Relaxed structures: In2SeS

Hydrostatic pressure was applied to In2SeS. The atoms and the lattice relaxed at each pressure.

In2SeS (P3m1), at 4.5 GPa, relaxed in PBE+D3(BJ):
{"group": "P3m1", "cell": {"a": 3.845, "c": 15.52}, "sites": [["In", "1b", "1/3", "2/3", 0.4204], ["In", "1b", "1/3", "2/3", 0.5961], ["In", "1c", "2/3", "1/3", 0.0795], ["In", "1c", "2/3", "1/3", 0.9037], ["S", "1a", 0, 0, 0.8288], ["S", "1c", "2/3", "1/3", 0.671], ["Se", "1a", 0, 0, 0.1672], ["Se", "1c", "2/3", "1/3", 0.3332]]}
